Relaxed structures: B4N2PAs

In B4N2PAs, every B atom was replaced by Al or Ga. Each began in the structure of B4N2PAs, and the atoms and the lattice relaxed within its symmetry.

B4N2PAs (Pmm2), unstable to distortion according to a learned potential, relaxed in r2SCAN+D3(BJ) (VASP):
{"group": "Pmm2", "cell": {"a": 2.859, "b": 7.088, "c": 5.105}, "sites": [["As", "1a", 0, 0, 0.6459], ["B", "1a", 0, 0, 0.021], ["B", "1b", 0, 0.5, 0.0697], ["B", "1c", 0.5, 0, 0.4205], ["B", "1d", 0.5, 0.5, 0.4871], ["N", "1b", 0, 0.5, 0.3576], ["N", "1c", 0.5, 0, 0.1404], ["P", "1d", 0.5, 0.5, 0.8578]]}

B4N2PAs (Pmm2), unstable to distortion according to a learned potential, relaxed in rev-vdW-DF2 (VASP):
{"group": "Pmm2", "cell": {"a": 2.869, "b": 6.914, "c": 5.136}, "sites": [["As", "1a", 0, 0, 0.6511], ["B", "1a", 0, 0, 0.0263], ["B", "1b", 0, 0.5, 0.0655], ["B", "1c", 0.5, 0, 0.4238], ["B", "1d", 0.5, 0.5, 0.4824], ["N", "1b", 0, 0.5, 0.353], ["N", "1c", 0.5, 0, 0.1447], ["P", "1d", 0.5, 0.5, 0.8531]]}

B4N2PAs (Pmm2), unstable to distortion according to a learned potential, relaxed in vdW-DF-cx (SIESTA):
{"group": "Pmm2", "cell": {"a": 2.88, "b": 6.654, "c": 5.167}, "sites": [["As", "1a", 0, 0, 0.6539], ["B", "1a", 0, 0, 0.0288], ["B", "1b", 0, 0.5, 0.0639], ["B", "1c", 0.5, 0, 0.4269], ["B", "1d", 0.5, 0.5, 0.4789], ["N", "1b", 0, 0.5, 0.351], ["N", "1c", 0.5, 0, 0.147], ["P", "1d", 0.5, 0.5, 0.8496]]}

Al4N2PAs (Pmm2), unstable to distortion according to a learned potential, relaxed in r2SCAN+D3(BJ) (VASP):
{"group": "Pmm2", "cell": {"a": 3.433, "b": 7.452, "c": 6.247}, "sites": [["Al", "1a", 0, 0, 0.964], ["Al", "1b", 0, 0.5, 0.1286], ["Al", "1c", 0.5, 0, 0.3649], ["Al", "1d", 0.5, 0.5, 0.5423], ["As", "1a", 0, 0, 0.5942], ["N", "1b", 0, 0.5, 0.4177], ["N", "1c", 0.5, 0, 0.0793], ["P", "1d", 0.5, 0.5, 0.909]]}

Al4N2PAs (Pmm2), unstable to distortion according to a learned potential, relaxed in rev-vdW-DF2 (VASP):
{"group": "Pmm2", "cell": {"a": 3.453, "b": 7.193, "c": 6.33}, "sites": [["Al", "1a", 0, 0, 0.9781], ["Al", "1b", 0, 0.5, 0.1146], ["Al", "1c", 0.5, 0, 0.378], ["Al", "1d", 0.5, 0.5, 0.5289], ["As", "1a", 0, 0, 0.6089], ["N", "1b", 0, 0.5, 0.4025], ["N", "1c", 0.5, 0, 0.0941], ["P", "1d", 0.5, 0.5, 0.8949]]}

Ga4N2PAs (Pmm2), unstable to distortion according to a learned potential, relaxed in r2SCAN+D3(BJ) (VASP) (doubtful: two programs disagree under rev-vdW-DF2):
{"group": "Pmm2", "cell": {"a": 3.503, "b": 7.313, "c": 6.278}, "sites": [["As", "1a", 0, 0, 0.6261], ["Ga", "1a", 0, 0, 0.9925], ["Ga", "1b", 0, 0.5, 0.0862], ["Ga", "1c", 0.5, 0, 0.4062], ["Ga", "1d", 0.5, 0.5, 0.5149], ["N", "1b", 0, 0.5, 0.3819], ["N", "1c", 0.5, 0, 0.1149], ["P", "1d", 0.5, 0.5, 0.8773]]}

Ga4N2PAs (Pmm2), unstable to distortion according to a learned potential, relaxed in rev-vdW-DF2 (VASP) (doubtful: two programs disagree under rev-vdW-DF2):
{"group": "Pmm2", "cell": {"a": 3.528, "b": 7.228, "c": 6.356}, "sites": [["As", "1a", 0, 0, 0.6287], ["Ga", "1a", 0, 0, 0.9953], ["Ga", "1b", 0, 0.5, 0.085], ["Ga", "1c", 0.5, 0, 0.4064], ["Ga", "1d", 0.5, 0.5, 0.5127], ["N", "1b", 0, 0.5, 0.3793], ["N", "1c", 0.5, 0, 0.1171], ["P", "1d", 0.5, 0.5, 0.8754]]}

Ga4N2PAs (Pmm2), unstable to distortion according to a learned potential, relaxed in vdW-DF-cx (SIESTA) (doubtful: it relaxed to a cell whose proportions differ from the given one's by over 8%):
{"group": "Pmm2", "cell": {"a": 3.551, "b": 6.745, "c": 6.42}, "sites": [["As", "1a", 0, 0, 0.6333], ["Ga", "1a", 0, 0, 0.0002], ["Ga", "1b", 0, 0.5, 0.081], ["Ga", "1c", 0.5, 0, 0.4112], ["Ga", "1d", 0.5, 0.5, 0.5073], ["N", "1b", 0, 0.5, 0.3736], ["N", "1c", 0.5, 0, 0.1231], ["P", "1d", 0.5, 0.5, 0.8703]]}
